Relaxed structures: RbSnSe2F

In RbSnSe2F, every Se atom was replaced by S or Te. Each began in the structure of RbSnSe2F, and the atoms and the lattice relaxed within its symmetry.

RbSnSe2F (P21/m), relaxed in r2SCAN (our DFT code):
{"group": "P2_1/m", "cell": {"a": 8.113, "b": 3.897, "c": 8.808, "beta": 106.72}, "sites": [["F", "2e", 0.1045, 0.75, 0.6873], ["Rb", "2e", 0.1317, 0.75, 0.3265], ["Se", "2e", 0.2941, 0.25, 0.004], ["Se", "2e", 0.4203, 0.25, 0.6307], ["Sn", "2e", 0.3645, 0.75, 0.8109]]}

RbSnSe2F (P21/m), relaxed in PBEsol (our DFT code):
{"group": "P2_1/m", "cell": {"a": 8.086, "b": 3.894, "c": 8.472, "beta": 105.32}, "sites": [["F", "2e", 0.1069, 0.75, 0.6781], ["Rb", "2e", 0.1253, 0.75, 0.326], ["Se", "2e", 0.2937, 0.25, 0.0056], ["Se", "2e", 0.4289, 0.25, 0.6186], ["Sn", "2e", 0.368, 0.75, 0.8065]]}

RbSnSe2F (P21/m), relaxed in WC (SIESTA):
{"group": "P2_1/m", "cell": {"a": 8.123, "b": 3.942, "c": 8.538, "beta": 105.18}, "sites": [["F", "2e", 0.1054, 0.75, 0.6753], ["Rb", "2e", 0.1241, 0.75, 0.3312], ["Se", "2e", 0.292, 0.25, 0.0051], ["Se", "2e", 0.43, 0.25, 0.6175], ["Sn", "2e", 0.3696, 0.75, 0.8068]]}

RbSnS2F (P21/m), relaxed in PBEsol (our DFT code):
{"group": "P2_1/m", "cell": {"a": 7.927, "b": 3.705, "c": 8.314, "beta": 105.12}, "sites": [["F", "2e", 0.1015, 0.75, 0.6978], ["Rb", "2e", 0.1486, 0.75, 0.3218], ["S", "2e", 0.3064, 0.25, 0.0122], ["S", "2e", 0.4167, 0.25, 0.63], ["Sn", "2e", 0.3674, 0.75, 0.8132]]}

RbSnS2F (P21/m), relaxed in WC (SIESTA):
{"group": "P2_1/m", "cell": {"a": 7.977, "b": 3.747, "c": 8.247, "beta": 104.67}, "sites": [["F", "2e", 0.1054, 0.75, 0.684], ["Rb", "2e", 0.1404, 0.75, 0.3266], ["S", "2e", 0.3035, 0.25, 0.0083], ["S", "2e", 0.4267, 0.25, 0.6242], ["Sn", "2e", 0.373, 0.75, 0.8096]]}

RbSnTe2F (P21/m), relaxed in PBEsol (our DFT code):
{"group": "P2_1/m", "cell": {"a": 8.492, "b": 4.285, "c": 8.505, "beta": 103.19}, "sites": [["F", "2e", 0.3359, 0.75, 0.9019], ["Rb", "2e", 0.3251, 0.25, 0.0978], ["Sn", "2e", 0.1926, 0.75, 0.6564], ["Te", "2e", 0.0147, 0.75, 0.2789], ["Te", "2e", 0.413, 0.25, 0.5682]]}

RbSnTe2F (P21/m), relaxed in WC (SIESTA):
{"group": "P2_1/m", "cell": {"a": 8.494, "b": 4.325, "c": 8.569, "beta": 103.3}, "sites": [["F", "2e", 0.3358, 0.75, 0.9018], ["Rb", "2e", 0.3265, 0.25, 0.0922], ["Sn", "2e", 0.1915, 0.75, 0.6507], ["Te", "2e", 0.0194, 0.75, 0.2822], ["Te", "2e", 0.4173, 0.25, 0.577]]}

RbSnTe2F (P21/m), held on the lattice of RbSnSe2F, relaxed in r2SCAN (our DFT code):
{"group": "P2_1/m", "cell": {"a": 8.106, "b": 3.897, "c": 8.799, "beta": 106.52}, "sites": [["F", "2e", 0.0957, 0.75, 0.6554], ["Rb", "2e", 0.1154, 0.75, 0.3311], ["Sn", "2e", 0.345, 0.75, 0.8105], ["Te", "2e", 0.2586, 0.25, 0.0134], ["Te", "2e", 0.4326, 0.25, 0.6138]]}

RbSnTe2F (P21/m), held on the lattice of RbSnSe2F, relaxed in PBEsol (our DFT code):
{"group": "P2_1/m", "cell": {"a": 8.085, "b": 3.895, "c": 8.471, "beta": 105.32}, "sites": [["F", "2e", 0.094, 0.75, 0.6542], ["Rb", "2e", 0.1121, 0.75, 0.3284], ["Sn", "2e", 0.343, 0.75, 0.8167], ["Te", "2e", 0.2572, 0.25, 0.0251], ["Te", "2e", 0.4326, 0.25, 0.6029]]}

RbSnTe2F (P21/m), held on the lattice of RbSnSe2F, relaxed in WC (SIESTA):
{"group": "P2_1/m", "cell": {"a": 8.123, "b": 3.943, "c": 8.554, "beta": 105.33}, "sites": [["F", "2e", 0.0934, 0.75, 0.6518], ["Rb", "2e", 0.1082, 0.75, 0.328], ["Sn", "2e", 0.3468, 0.75, 0.817], ["Te", "2e", 0.257, 0.25, 0.0245], ["Te", "2e", 0.4265, 0.25, 0.5961]]}
